Trigonal Al7As3Sb4 from first principles

This crystal was modelled from Ga7As3Sb4 (R3; itself made from GaSb by substitution) by replacing Ga by Al.

Method
We optimised the atoms and lattice with plane-wave r2SCAN in VASP, keeping the symmetry. We then ran the hybrid HSE06 (VASP) on the result. For comparison we relaxed it with PBEsol (VASP) and the machine-learned potential PET-MAD-S 1.6.

Computing times, on virtual CPUs of a shared AMD EPYC server
Method | k-points | One run
r2SCAN (VASP) | 4×4×4 | not given
r2SCAN (GPAW) | 4×4×4 | 7.9 min on 8 CPUs
PBEsol (VASP) | 4×4×4 | not given
HSE06 (VASP) | 2×2×2 | not given
HSEsol (VASP) | 2×2×2 | not given
PET-MAD-S 1.6 | n/a | under 1 s on 1 CPU
One run is the wall time to compute the 14-atom cell from scratch, at fixed geometry with those k-points, plus any analysis of its bands, orbitals and charges, which differs between methods.

Spin-orbit coupling is left out of the properties listed below, though the crystal holds Sb.

Structure
data_Al7As3Sb4
_symmetry_space_group_name_H-M 'R3'
_symmetry_Int_Tables_number 146
_cell_length_a 11.151
_cell_length_b 11.151
_cell_length_c 10.331
_cell_angle_alpha 90
_cell_angle_beta 90
_cell_angle_gamma 120
loop_
_atom_site_label
_atom_site_fract_x
_atom_site_fract_y
_atom_site_fract_z
Al1 0.4241 0.297 0.1334
Al2 0.1504 0.4401 0.1541
Al3 0 0 0.137
As1 0.0984 0.6225 0.2266
Sb1 0 0 0.8803
Sb2 0.2409 0.0494 0.2301

Properties
Property | r2SCAN | HSE06 | PBEsol | PET-MAD-S 1.6
Band gap (eV) | 1.55 | 1.85 | 1.15 | n/a
Formation energy (eV/atom) | −0.395 | n/a | −0.233 | −0.390
Volume per atom (Å³) | 26.49 | n/a | 26.39 | 26.53
Bulk modulus (GPa) | n/a | n/a | n/a | 57
Harmonic-mean electron mass (m_e) | 0.336 | n/a | 0.326 | n/a
Harmonic-mean hole mass (m_e) | 0.24 | n/a | 0.20 | n/a

In r2SCAN the gap is indirect; the valence edge is mainly Sb p and As p.

Stability
At 0 K, PET-MAD-S 1.6 finds no imaginary vibration at the zone centre.